S2MoO9 (P4/mmm)

S2MoO9 was built from W2MoO9 (P4/mmm; itself made from WO3 by substitution) by replacing W by S.

The geometry is from PBE (GPAW, 800 eV cutoff) under symmetry constraints. Values from the machine-learned potential PET-MAD-S 1.6 follow a separate relaxation.

Computing times, on virtual CPUs of a shared server
Method | k-points | One run
PBE (GPAW) | 10×10×3 | 2.5 min on 6 CPUs
PET-MAD-S 1.6 | n/a | under 1 s on 1 CPU
One run is the wall time to compute the 12-atom cell from scratch, at fixed geometry with those k-points, plus any analysis of its bands, orbitals and charges, which differs between methods.

A machine-learned potential finds that this structure, once disturbed, distorts and gains at least 818 meV per atom. The density of states is a broadened average over interpolated bands, and can be 20% or more from the value at the Fermi level itself. The formation energy's elemental references include the S8 molecule.

Tetragonal, P4/mmm (No. 123), with a = 3.673 Å, c = 10.434 Å
O 2g (0, 0, 0.1846), 4i (0, 1/2, 0.3136), 2f (0, 1/2, 0), 1b (0, 0, 1/2)
Mo 1a (0, 0, 0)
S 2g (0, 0, 0.3387)

Property | PBE | PET-MAD-S 1.6
Formation energy (eV/atom) | −0.403 | n/a
Volume per atom (Å³) | 11.73 | 11.08
Density of states within 0.4 eV of E_F (states/eV per atom) | 0.34 | n/a
Highest phonon at Γ (cm⁻¹) | n/a | 839

It has no band gap in PBE, and the states at the Fermi level are mainly O p. In VASP, PBE gives a formation energy of −0.453 eV/atom. Local-orbital PBEsol in the program SIESTA disagrees on the formation energy, giving −0.577 eV/atom.

At 0 K, local-orbital PBEsol in the program SIESTA finds it unstable, with imaginary vibration at the zone centre (down to 540i cm⁻¹).